Computed properties of Sb3As5O12 (P1)

This crystal was derived from As2O3 (P21/c) by replacing 37.5% of the As by Sb in an ordered pattern.

Method
Structure relaxed by PBE+D3(BJ) in the program Quantum ESPRESSO. Also run on that structure: the hybrid B3LYP (VASP) and rSCAN (VASP).

Computing times, on virtual CPUs of a shared server
Method | k-points | One run
PBE+D3(BJ) (Quantum ESPRESSO) | 6×2×4 | 6.5 min on 8 CPUs
rSCAN (VASP) | 6×2×4 | not given
B3LYP (VASP) | 4×1×2 | not given
One run is the wall time to compute the 20-atom cell from scratch, at fixed geometry with those k-points, plus any analysis of its bands, orbitals and charges, which differs between methods.

The B3LYP k-mesh misses a band edge, which was reached by a step of 0.14 eV along the PBE+D3(BJ) bands. In PBE+D3(BJ), the conduction edge lies off the points of symmetry and was only roughly located, which at times puts the electron mass 10% or more off.

Structure
The crystal is triclinic (P1). Its primitive cell in fractional coordinates:
a, b, c = 4.527, 13.193, 6.837 Å; α, β, γ = 90.63°, 126.19°, 89.52°
O 0.828 0.3582 0.4577
O 0.1806 0.8658 0.0596
O 0.1744 0.6339 0.5512
O 0.8666 0.1398 0.9656
O 0.5503 0.1006 0.1899
O 0.4603 0.5917 0.3282
O 0.468 0.9092 0.8404
O 0.5135 0.4011 0.6676
O 0.3799 0.2142 0.4586
O 0.6203 0.7226 0.0421
O 0.6196 0.776 0.5455
O 0.3594 0.2931 0.9438
Sb 0.3304 0.1477 0.8461
Sb 0.7852 0.9077 0.719
Sb 0.7822 0.59 0.2103
As 0.6378 0.6448 0.6317
As 0.6441 0.8529 0.1399
As 0.3586 0.3476 0.3695
As 0.2061 0.4058 0.7612
As 0.2347 0.0975 0.272

Properties
Property | PBE+D3(BJ) | B3LYP | rSCAN
Band gap (eV) | 3.24 | 4.80 | 3.59
Formation energy (eV/atom) | −1.186 | n/a | n/a
Volume per atom (Å³) | 16.48 | n/a | n/a
Harmonic-mean electron mass (m_e) | 1.009 | n/a | 1.012

In PBE+D3(BJ) the gap is indirect.

Stability
Its PBE+D3(BJ) energy of mixing from As2O3 and Sb2O3 in the P21/c structure is +5 meV/atom.